Relaxed structures: CsHgNO3Cl2

In CsHgNO3Cl2, every Cs atom was replaced by K, Rb or Tl. Each began in the structure of CsHgNO3Cl2, and the atoms and the lattice relaxed within its symmetry.

CsHgNO3Cl2 (P63/mmc), unstable to distortion according to a learned potential, relaxed in SG4 (VASP) (doubtful: it relaxed to a cell whose proportions differ from the given one's by over 8%):
{"group": "P6_3/mmc", "cell": {"a": 5.846, "c": 12.613}, "sites": [["Cl", "4f", "1/3", "2/3", 0.0663], ["Cs", "2a", 0, 0, 0], ["Hg", "2c", "1/3", "2/3", 0.25], ["N", "2d", "1/3", "2/3", 0.75], ["O", "6h", 0.2085, 0.417, 0.75]]}

KHgNO3Cl2 (P63/mmc), unstable to distortion according to a learned potential, relaxed in PBEsol (VASP):
{"group": "P6_3/mmc", "cell": {"a": 5.571, "c": 11.95}, "sites": [["Cl", "4f", "1/3", "2/3", 0.0546], ["Hg", "2c", "1/3", "2/3", 0.25], ["K", "2a", 0, 0, 0], ["N", "2d", "1/3", "2/3", 0.75], ["O", "6h", 0.2021, 0.4043, 0.75]]}

KHgNO3Cl2 (P63/mmc), unstable to distortion according to a learned potential, relaxed in SG4 (VASP) (doubtful: it relaxed to a cell whose proportions differ from the given one's by over 8%):
{"group": "P6_3/mmc", "cell": {"a": 5.592, "c": 12.555}, "sites": [["Cl", "4f", "1/3", "2/3", 0.0636], ["Hg", "2c", "1/3", "2/3", 0.25], ["K", "2a", 0, 0, 0], ["N", "2d", "1/3", "2/3", 0.75], ["O", "6h", 0.2029, 0.4058, 0.75]]}

RbHgNO3Cl2 (P63/mmc), relaxed in PBEsol (VASP):
{"group": "P6_3/mmc", "cell": {"a": 5.68, "c": 11.838}, "sites": [["Cl", "4f", "1/3", "2/3", 0.0538], ["Hg", "2c", "1/3", "2/3", 0.25], ["N", "2d", "1/3", "2/3", 0.75], ["O", "6h", 0.2046, 0.4093, 0.75], ["Rb", "2a", 0, 0, 0]]}

RbHgNO3Cl2 (P63/mmc), relaxed in SG4 (VASP) (doubtful: it relaxed to a cell whose proportions differ from the given one's by over 8%):
{"group": "P6_3/mmc", "cell": {"a": 5.697, "c": 12.53}, "sites": [["Cl", "4f", "1/3", "2/3", 0.0642], ["Hg", "2c", "1/3", "2/3", 0.25], ["N", "2d", "1/3", "2/3", 0.75], ["O", "6h", 0.2053, 0.4105, 0.75], ["Rb", "2a", 0, 0, 0]]}

TlHgNO3Cl2 (P63/mmc), relaxed in PBEsol (VASP):
{"group": "P6_3/mmc", "cell": {"a": 5.573, "c": 11.887}, "sites": [["Cl", "4f", "1/3", "2/3", 0.0534], ["Hg", "2c", "1/3", "2/3", 0.25], ["N", "2d", "1/3", "2/3", 0.75], ["O", "6h", 0.2022, 0.4043, 0.75], ["Tl", "2a", 0, 0, 0]]}

TlHgNO3Cl2 (P63/mmc), relaxed in SG4 (VASP) (doubtful: it relaxed to a cell whose proportions differ from the given one's by over 8%):
{"group": "P6_3/mmc", "cell": {"a": 5.579, "c": 12.452}, "sites": [["Cl", "4f", "1/3", "2/3", 0.0618], ["Hg", "2c", "1/3", "2/3", 0.25], ["N", "2d", "1/3", "2/3", 0.75], ["O", "6h", 0.2026, 0.4051, 0.75], ["Tl", "2a", 0, 0, 0]]}

RbHgNO3Cl2 (P63/mmc), held on the lattice of CsHgNO3Cl2, relaxed in r2SCAN (VASP):
{"group": "P6_3/mmc", "cell": {"a": 5.935, "c": 11.426}, "sites": [["Cl", "4f", "1/3", "2/3", 0.047], ["Hg", "2c", "1/3", "2/3", 0.25], ["N", "2d", "1/3", "2/3", 0.75], ["O", "6h", 0.2103, 0.4206, 0.75], ["Rb", "2a", 0, 0, 0]]}

RbHgNO3Cl2 (P63/mmc), held on the lattice of CsHgNO3Cl2, relaxed in PBEsol (VASP):
{"group": "P6_3/mmc", "cell": {"a": 5.849, "c": 11.716}, "sites": [["Cl", "4f", "1/3", "2/3", 0.0525], ["Hg", "2c", "1/3", "2/3", 0.25], ["N", "2d", "1/3", "2/3", 0.75], ["O", "6h", 0.2083, 0.4166, 0.75], ["Rb", "2a", 0, 0, 0]]}

RbHgNO3Cl2 (P63/mmc), held on the lattice of CsHgNO3Cl2, relaxed in SG4 (VASP) (doubtful: it relaxed to a cell whose proportions differ from the given one's by over 8%):
{"group": "P6_3/mmc", "cell": {"a": 5.848, "c": 12.604}, "sites": [["Cl", "4f", "1/3", "2/3", 0.0658], ["Hg", "2c", "1/3", "2/3", 0.25], ["N", "2d", "1/3", "2/3", 0.75], ["O", "6h", 0.2085, 0.417, 0.75], ["Rb", "2a", 0, 0, 0]]}
